Relaxed structures: Zn2GeSiN4

In Zn2GeSiN4, every Zn atom was replaced by Mg, Cd or Sn. Each began in the structure of Zn2GeSiN4, and the atoms and the lattice relaxed within its symmetry.

Sn2GeSiN4 (P21), held on the lattice of Zn2GeSiN4, relaxed in PBEsol (VASP):
{"group": "P2_1", "cell": {"a": 5.345, "b": 5.102, "c": 6.329, "beta": 90.26}, "sites": [["Ge", "2a", 0.4258, 0.5079, 0.3599], ["N", "2a", 0.1061, 0.7942, 0.1022], ["N", "2a", 0.188, 0.3187, 0.2236], ["N", "2a", 0.3553, 0.0799, 0.8491], ["N", "2a", 0.395, 0.8493, 0.4398], ["Si", "2a", 0.0477, 0.0007, 0.8959], ["Sn", "2a", 0.0295, 0.9954, 0.3864], ["Sn", "2a", 0.4335, 0.502, 0.8591]]}
